Relaxed structures: Si4C3Ge

In Si4C3Ge, one Si atom in 16 (next to 4 C) was replaced by Ga or In. All runs used one cell of 32 atoms, in which the atoms and the lattice relaxed.

Si4C3Ge (Amm2), relaxed in PBEsol (VASP):
{"group": "Amm2", "cell": {"a": 3.166, "b": 6.678, "c": 9.469}, "sites": [["C", "2b", 0.5, 0, 0.0009], ["C", "4d", 0, 0.2494, 0.2497], ["Ge", "2b", 0.5, 0, 0.5093], ["Si", "2a", 0, 0, 0.3408], ["Si", "2a", 0, 0, 0.8751], ["Si", "4e", 0.5, 0.2205, 0.1372]]}

Ga substituting for Si (next to 4 C) in Si4C3Ge (Amm2), 1 in 16, relaxed in PBEsol (VASP):
{"group": "Imm2", "cell": {"a": 6.703, "b": 12.687, "c": 9.535}, "sites": [["C", "4c", 0.2387, 0.5, 0.2404], ["C", "4c", 0.2473, 0, 0.2504], ["C", "4d", 0, 0.1318, 0.0114], ["C", "4d", 0, 0.3745, 0.9977], ["C", "8e", 0.2496, 0.2521, 0.2508], ["Ga", "2a", 0, 0, 0.876], ["Ge", "4d", 0, 0.1279, 0.5076], ["Ge", "4d", 0, 0.3795, 0.5104], ["Si", "2a", 0, 0, 0.3437], ["Si", "2b", 0, 0.5, 0.3345], ["Si", "2b", 0, 0.5, 0.8759], ["Si", "4d", 0, 0.2483, 0.8797], ["Si", "4d", 0, 0.2536, 0.3415], ["Si", "8e", 0.2199, 0.3753, 0.1332], ["Si", "8e", 0.2205, 0.1267, 0.1389]]}

In substituting for Si (next to 4 C) in Si4C3Ge (Amm2), 1 in 16, relaxed in PBEsol (VASP):
{"group": "Imm2", "cell": {"a": 6.73, "b": 12.749, "c": 9.592}, "sites": [["C", "4c", 0.2291, 0.5, 0.2318], ["C", "4c", 0.247, 0, 0.2513], ["C", "4d", 0, 0.1384, 0.0206], ["C", "4d", 0, 0.3743, 0.9949], ["C", "8e", 0.2496, 0.2464, 0.7521], ["Ge", "4d", 0, 0.1288, 0.5066], ["Ge", "4d", 0, 0.381, 0.5104], ["In", "2a", 0, 0, 0.8734], ["Si", "2a", 0, 0, 0.3448], ["Si", "2b", 0, 0.5, 0.3322], ["Si", "2b", 0, 0.5, 0.8757], ["Si", "4d", 0, 0.2483, 0.8815], ["Si", "4d", 0, 0.2548, 0.3418], ["Si", "8e", 0.2183, 0.3745, 0.13], ["Si", "8e", 0.2221, 0.128, 0.1419]]}
